Relaxed structures: Cu3SbS4

In Cu3SbS4, one Sb atom in 4 was replaced by Na, Nb or Ta. All runs used one cell of 32 atoms, in which the atoms and the lattice relaxed.

Na substituting for Sb in Cu3SbS4 (Pmn21), 1 in 4, relaxed in r2SCAN:
32
Lattice="0 6.5382 6.274 0 -6.5147 6.2495 7.5584 0.0118 6.2617" pbc="T T T"
S 0 -1.262 2.179
Na 0 1.03 3.585
S 0 -5.445 5.328
S 1.777 -2.2 5.365
S 3.77 1.216 5.396
Cu 1.82 -4.369 6.209
Cu 0 5.478 6.241
Cu 0 -1.159 6.339
Sb 3.758 -1.073 6.26
S 0 1.131 6.309
Cu 1.98 2.244 6.347
S 1.963 -4.274 8.427
S 5.596 2.253 8.439
S 5.397 -4.22 8.618
S 0 -1.323 8.645
S 2.161 2.306 8.631
S 3.777 -1.036 8.726
S 3.781 5.49 8.738
Sb 0 1.12 9.046
Cu 1.949 -2.259 9.35
Cu 5.714 -2.1 9.318
Cu 1.844 4.426 9.331
Cu 3.622 -5.378 9.378
Cu 3.937 1.148 9.39
Cu 5.609 4.267 9.362
S 1.831 -2.218 11.64
S 5.781 -2.188 11.626
S 3.789 1.228 11.658
S 5.727 4.309 11.652
Cu 5.738 -4.357 12.471
Sb 3.801 -1.061 12.521
Cu 5.578 2.256 12.609

Na substituting for Sb in Cu3SbS4 (Pmn21), 1 in 4, relaxed in PBEsol:
32
Lattice="0 6.4763 6.2362 0 -6.4486 6.2072 7.4974 0.0139 6.2217" pbc="T T T"
S 0 -1.26 2.154
Na 0 1.022 3.57
S 0 -5.4 5.332
S 1.732 -2.193 5.31
S 3.74 1.239 5.355
Cu 1.818 -4.319 6.149
Sb 3.727 -1.067 6.225
Cu 0 5.403 6.188
Cu 0 -1.148 6.3
S 0 1.116 6.288
Cu 1.962 2.221 6.309
S 1.955 -4.218 8.355
S 5.543 2.244 8.369
S 5.328 -4.165 8.545
S 0 -1.332 8.573
S 2.17 2.298 8.56
S 3.75 -1.016 8.715
S 3.747 5.447 8.729
Sb 0 1.118 9.011
Cu 3.589 -5.324 9.327
Cu 1.934 -2.22 9.292
Cu 5.661 -2.074 9.263
Cu 3.908 1.138 9.341
Cu 5.563 4.242 9.307
Cu 1.836 4.389 9.278
S 1.784 -2.211 11.548
S 5.765 -2.18 11.532
S 3.757 1.253 11.577
S 5.714 4.252 11.562
Cu 5.679 -4.305 12.371
Sb 3.77 -1.053 12.446
Cu 5.536 2.235 12.531

Nb substituting for Sb in Cu3SbS4 (Pmn21), 1 in 4, relaxed in r2SCAN:
32
Lattice="0 6.5169 6.2546 0 -6.5187 6.2564 7.5319 -0.0009 6.2555" pbc="T T T"
S 0 -1.067 2.337
Nb 0 1.121 3.099
S 1.788 -2.232 5.422
S 0 1.095 5.419
S 3.764 1.182 5.42
S 0 -5.424 5.571
Cu 1.886 -4.347 6.289
Cu 0 -1.063 6.254
Sb 3.765 -1.091 6.253
Cu 1.865 2.144 6.268
Cu 0 5.418 6.294
S 0 -1.165 8.532
S 1.954 2.236 8.541
S 1.921 -4.334 8.584
S 5.611 2.184 8.583
S 3.759 -1.106 8.683
S 3.773 5.412 8.682
Cu 3.781 -5.448 9.401
Cu 1.877 -2.18 9.407
Cu 5.648 -2.155 9.401
Sb 0 1.087 9.395
Cu 3.751 1.07 9.4
Cu 5.655 4.337 9.406
Cu 1.884 4.363 9.4
S 1.788 -2.241 11.684
S 5.744 -2.233 11.678
S 3.768 1.181 11.676
S 5.744 4.277 11.683
Cu 5.646 -4.348 12.545
Sb 3.767 -1.092 12.508
Cu 5.666 2.144 12.524
S 5.578 2.235 14.797

Nb substituting for Sb in Cu3SbS4 (Pmn21), 1 in 4, relaxed in PBEsol:
32
Lattice="0 6.4528 6.2 0 -6.4553 6.2026 7.4743 -0.0012 6.2013" pbc="T T T"
S 0 -1.07 2.319
Nb 0 1.117 3.065
S 1.747 -2.225 5.364
S 0 1.08 5.38
S 3.736 1.207 5.362
S 0 -5.372 5.562
Cu 1.874 -4.307 6.237
Cu 0 -1.052 6.198
Sb 3.735 -1.079 6.197
Cu 1.85 2.117 6.21
Cu 0 5.368 6.246
S 0 -1.187 8.444
S 1.927 -4.289 8.507
S 1.959 2.228 8.452
S 5.547 2.165 8.505
S 3.726 -1.097 8.642
S 3.748 5.357 8.641
Cu 3.762 -5.396 9.317
Cu 1.855 -2.159 9.327
Cu 5.605 -2.132 9.316
Sb 0 1.073 9.318
Cu 3.712 1.058 9.315
Cu 1.869 4.323 9.315
Cu 5.619 4.295 9.326
S 1.746 -2.233 11.578
S 5.728 -2.226 11.565
S 3.739 1.205 11.563
S 5.728 4.221 11.577
Cu 5.6 -4.309 12.438
Sb 3.739 -1.08 12.398
Cu 5.624 2.116 12.411
S 5.515 2.226 14.654

Ta substituting for Sb in Cu3SbS4 (Pmn21), 1 in 4, relaxed in r2SCAN:
32
Lattice="0 6.5194 6.2557 0 -6.519 6.2553 7.5298 0.0002 6.2555" pbc="T T T"
S 0 -1.057 2.339
Ta 0 1.119 3.098
S 1.789 -2.235 5.424
S 0 1.098 5.406
S 3.764 1.182 5.423
S 0 -5.424 5.562
Cu 0 -1.07 6.249
Cu 1.883 -4.35 6.282
Sb 3.763 -1.09 6.254
Cu 1.872 2.151 6.268
Cu 0 5.426 6.288
S 0 -1.163 8.526
S 1.953 2.24 8.541
S 1.909 -4.338 8.587
S 5.621 2.181 8.587
S 3.755 -1.106 8.683
S 3.774 5.413 8.683
Cu 3.786 -5.453 9.405
Cu 1.872 -2.172 9.413
Cu 5.637 -2.155 9.406
Sb 0 1.089 9.39
Cu 3.744 1.066 9.405
Cu 5.658 4.347 9.413
Cu 1.893 4.364 9.406
S 1.788 -2.237 11.686
S 5.741 -2.235 11.679
S 3.765 1.183 11.678
S 5.742 4.282 11.686
Cu 5.647 -4.35 12.537
Sb 3.767 -1.09 12.509
Cu 5.658 2.151 12.524
S 5.577 2.241 14.796

Ta substituting for Sb in Cu3SbS4 (Pmn21), 1 in 4, relaxed in PBEsol:
32
Lattice="0 6.4554 6.2018 0 -6.4577 6.2042 7.4734 -0.0012 6.203" pbc="T T T"
S 0 -1.067 2.321
Ta 0 1.113 3.064
S 1.748 -2.228 5.367
S 0 1.083 5.37
S 3.737 1.206 5.365
S 0 -5.373 5.559
Cu 1.872 -4.312 6.234
Cu 0 -1.057 6.196
Sb 3.734 -1.079 6.2
Cu 1.856 2.125 6.211
Cu 0 5.376 6.242
S 0 -1.185 8.441
S 1.917 -4.294 8.513
S 1.958 2.229 8.454
S 5.556 2.162 8.511
S 3.723 -1.098 8.644
S 3.75 5.358 8.643
Cu 3.767 -5.402 9.323
Cu 1.851 -2.154 9.334
Cu 5.597 -2.135 9.324
Sb 0 1.073 9.318
Cu 3.706 1.054 9.322
Cu 1.877 4.321 9.323
Cu 5.623 4.303 9.333
S 1.746 -2.23 11.582
S 5.726 -2.229 11.57
S 3.737 1.205 11.568
S 5.728 4.226 11.581
Cu 5.601 -4.313 12.437
Sb 3.74 -1.08 12.403
Cu 5.617 2.123 12.414
S 5.515 2.228 14.657
